Mo3Ag (Pm-3n)

This crystal was modelled from Mo3Pt (Pm-3n) by replacing Pt by Ag.

The geometry is from LDA (VASP, 500 eV cutoff) under symmetry constraints. Values from the machine-learned potential PET-OMAD-S follow a separate relaxation.

Computing times, on virtual CPUs of a shared server
Method | k-points | One run
LDA (VASP) | 7×7×7 | 72 s on 1 CPU
r2SCAN (VASP) | 7×7×7 | 3.4 min on 1 CPU
PET-OMAD-S | n/a | under 1 s on 1 CPU
One run is the wall time to compute the 8-atom cell from scratch, at fixed geometry with those k-points, plus any analysis of its bands, orbitals and charges, which differs between methods.

The density of states is a broadened average over interpolated bands, and can be 20% or more from the value at the Fermi level itself. LDA: This metal's shear constants change too much with the k-mesh or smearing to give.

The crystal is cubic (Pm-3n). Its primitive cell in extended XYZ format, in Å:
8
Lattice="4.9573 0 0 0 4.9573 0 0 0 4.9573" pbc="T T T"
Mo 1.239 0 2.479
Mo 3.718 0 2.479
Mo 0 2.479 1.239
Mo 0 2.479 3.718
Mo 2.479 3.718 0
Mo 2.479 1.239 0
Ag 0 0 0
Ag 2.479 2.479 2.479

At 0 K, LDA finds no imaginary vibration at the zone centre. In LDA it is unstable against its elements.

Formation energy (eV/atom): LDA gives 0.339, PET-OMAD-S gives 0.371
Volume per atom (Å³): LDA gives 15.23, PET-OMAD-S gives 15.42
Bulk modulus (GPa): LDA gives 261, PET-OMAD-S gives 238
Density of states at E_F (states/eV per atom): LDA gives 0.67
Highest phonon at Γ (cm⁻¹): LDA gives 240, PET-OMAD-S gives 230

It has no band gap in LDA, and the states at the Fermi level are mainly Mo d. The force field EAM disagrees on the highest TO phonon at Γ, giving 323 cm⁻¹.